Relaxed structures: Hg2PBr

Films of Hg2PBr with (11-20) faces were cut to different thicknesses. Each has the bulk's composition, and bare surfaces. Indices refer to the conventional cell of the ordered crystal (R3m). The in-plane lattice was held at the bulk's, and all atoms relaxed.

Hg2PBr (R3m), relaxed in PBE (VASP):
{"group": "R3m", "cell": {"a": 4.396, "c": 22.8}, "sites": [["Br", "3a", 0, 0, 0.8766], ["Hg", "3a", 0, 0, 0.0272], ["Hg", "3a", 0, 0, 0.477], ["P", "3a", 0, 0, 0.3692]]}

The (11-20) surface of Hg2PBr (R3m), 4.3 Å film, relaxed in PBE (VASP):
8
Lattice="8.0125 0.0528 0 -2.4591 7.2056 0 0 0 15.1669" pbc="T T F"
P -1.219 6.233 6.05
Hg 1.008 6.837 6.848
Br 4.385 2.511 6.987
Hg 0.308 0.698 7.607
Hg -0.921 4.3 7.56
Br 3.156 6.114 8.18
Hg 2.238 3.234 8.318
P 0.011 2.63 9.117

The (11-20) surface of Hg2PBr (R3m), 6.5 Å film, relaxed in PBE (VASP):
12
Lattice="8.0125 0.0528 0 -2.4591 7.2056 0 0 0 17.3338" pbc="T T F"
P -1.501 6.163 6.185
Hg 2.842 0.446 6.286
Br 4.375 2.481 6.444
Hg -0.458 4.099 7.039
P 0.384 2.392 8.667
Hg 2.497 3.641 8.667
Br 3.133 6.166 8.667
Hg -1.851 6.656 8.667
Hg -0.458 4.099 10.295
Br 4.375 2.481 10.889
Hg 2.842 0.446 11.048
P -1.501 6.163 11.149

The (11-20) surface of Hg2PBr (R3m), 8.7 Å film, relaxed in PBE (VASP):
16
Lattice="8.0125 0.0528 0 -2.4591 7.2056 0 0 0 19.5007" pbc="T T F"
Hg 2.702 0.608 6.097
P -1.606 6.286 6.147
Br 4.257 2.6 6.28
Hg -0.535 4.31 7.119
P 0.198 2.502 8.599
Hg -1.756 6.921 8.623
Hg 2.489 3.278 8.938
Br 3.216 6.053 8.873
Br 4.445 2.45 10.627
Hg 1.26 6.881 10.563
Hg -0.526 3.318 10.878
P -1.032 6.105 10.901
Hg 0.695 0.707 12.382
Br 3.027 6.203 13.22
P -0.376 2.683 13.354
Hg 1.472 4.211 13.403
